Computed properties of In2Ga3AlSb6 (Pmm2)

The starting structure is that of InGaSb2 (P-4m2), with 1/3 of the In replaced by Al in one ordered arrangement.

Structure relaxed by PBEsol in the program VASP. Relaxed separately: the machine-learned potential PET-MAD-S 1.6.

Computing times, on virtual CPUs of a shared server
Method | k-points | One run
PBEsol (VASP) | 6×2×4 | 3.1 min on 2 CPUs
PET-MAD-S 1.6 | n/a | under 1 s on 1 CPU
One run is the wall time to compute the 12-atom cell from scratch, at fixed geometry with those k-points, plus any analysis of its bands, orbitals and charges, which differs between methods.

Property | Method and value
Formation energy (eV/atom) | PBEsol gives −0.087, PET-MAD-S 1.6 gives −0.226
Volume per atom (Å³) | PBEsol gives 30.68, PET-MAD-S 1.6 gives 30.98
Bulk modulus (GPa) | PET-MAD-S 1.6 gives 46

It has no band gap in PBEsol.

At 0 K, PET-MAD-S 1.6 finds no imaginary vibration in a supercell of 48 atoms.

{"space_group": "Pmm2 (No. 25)", "abc_angstrom": [4.423, 13.299, 6.259], "angles": [90, 90, 90], "sites": [["Al", "1d", 0.5, 0.5, 0.5014], ["Ga", "2g", 0, 0.3385, 0.0011], ["Ga", "1a", 0, 0, 0.9987], ["In", "2h", 0.5, 0.1704, 0.5002], ["Sb", "2g", 0, 0.1688, 0.2277], ["Sb", "2h", 0.5, 0.3415, 0.7615], ["Sb", "1c", 0.5, 0, 0.7621], ["Sb", "1b", 0, 0.5, 0.2566]]}

Al has 4 Sb at 2.66 to 2.69 Å; In has 4 Sb at 2.79 to 2.80 Å; Ga has 4 Sb at 2.66 to 2.68 Å.